Relaxed structures: Hf3TiS8

Sheets with different numbers of (100) layers were taken from layered Hf3TiS8, stacked as in the bulk. Indices refer to the conventional cell of the ordered crystal (P2/m). On the hexagonal axes of the simpler crystal in which Ti and Hf aren't told apart, (100) is of the type {0001}. Each sheet stands free in vacuum, and its atoms and in-plane lattice relaxed.

Hf3TiS8 (P2/m), relaxed in rev-vdW-DF2 (Quantum ESPRESSO):
{"group": "P2/m", "cell": {"a": 5.808, "b": 7.151, "c": 6.186, "beta": 90.09}, "sites": [["Hf", "1f", 0, 0.5, 0.5], ["Hf", "2i", 0, 0.2473, 0], ["S", "2m", 0.2478, 0, 0.1788], ["S", "2n", 0.2532, 0.5, 0.1657], ["S", "4o", 0.2469, 0.2414, 0.6615], ["Ti", "1c", 0, 0, 0.5]]}

A sheet of Hf3TiS8 (P2/m), 1 layer, relaxed in r2SCAN+D3(BJ) (VASP):
12
Lattice="6.19 0 0 0 7.1617 0 0 0 15.941" pbc="T T F"
S 1.022 3.581 6.52
S 1.099 0 6.552
S 4.096 1.735 6.554
S 4.096 5.426 6.554
Ti 3.095 0 7.971
Hf 0 1.773 7.971
Hf 3.095 3.581 7.971
Hf 0 5.388 7.971
S 5.091 0 9.389
S 2.094 1.735 9.387
S 5.168 3.581 9.421
S 2.094 5.426 9.387

A sheet of Hf3TiS8 (P2/m), 1 layer, relaxed in rev-vdW-DF2 (Quantum ESPRESSO):
12
Lattice="6.1932 0 0 0 7.1685 0 0 0 15.941" pbc="T T F"
S 1.106 0 6.538
S 4.095 1.731 6.541
S 1.022 3.584 6.503
S 4.095 5.437 6.541
Ti 3.097 0 7.971
Hf 0 1.773 7.971
Hf 3.097 3.584 7.971
Hf 0 5.395 7.971
S 5.087 0 9.403
S 2.099 1.731 9.4
S 5.171 3.584 9.438
S 2.099 5.437 9.4

A sheet of Hf3TiS8 (P2/m), 2 layers, relaxed in r2SCAN+D3(BJ) (VASP):
24
Lattice="6.1844 0 0 0 7.155 0 0 0 21.722" pbc="T T F"
S 1.103 0 6.521
S 4.093 1.729 6.52
S 1.021 3.578 6.483
S 4.093 5.426 6.52
Hf 6.183 1.771 7.933
Hf 3.097 3.578 7.926
Hf 6.183 5.384 7.933
Ti 3.088 0 7.961
S 5.092 0 9.36
S 2.093 1.738 9.354
S 5.162 3.578 9.384
S 2.093 5.417 9.354
S 1.032 3.578 12.338
S 1.102 0 12.362
S 4.101 1.738 12.368
S 4.101 5.417 12.368
Ti 3.105 0 13.761
Hf 0.011 1.771 13.789
Hf 3.097 3.578 13.796
Hf 0.011 5.384 13.789
S 5.091 0 15.201
S 2.101 1.729 15.202
S 5.173 3.578 15.239
S 2.101 5.426 15.202

A sheet of Hf3TiS8 (P2/m), 2 layers, relaxed in rev-vdW-DF2 (Quantum ESPRESSO):
24
Lattice="6.1884 0 0 0 7.1628 0 0 0 21.722" pbc="T T F"
S 1.114 0 6.522
S 4.093 1.722 6.521
S 1.022 3.581 6.478
S 4.093 5.441 6.521
Hf 6.186 1.771 7.944
Hf 3.102 3.581 7.932
Hf 6.186 5.392 7.944
Ti 3.088 0 7.989
S 5.092 0 9.394
S 2.099 1.737 9.384
S 5.166 3.581 9.416
S 2.099 5.426 9.384
S 1.106 0 12.328
S 4.099 1.737 12.338
S 1.031 3.581 12.306
S 4.099 5.426 12.338
Ti 3.109 0 13.733
Hf 0.011 1.771 13.778
Hf 3.095 3.581 13.79
Hf 0.011 5.392 13.778
S 5.084 0 15.2
S 2.105 1.722 15.201
S 5.176 3.581 15.244
S 2.105 5.441 15.201
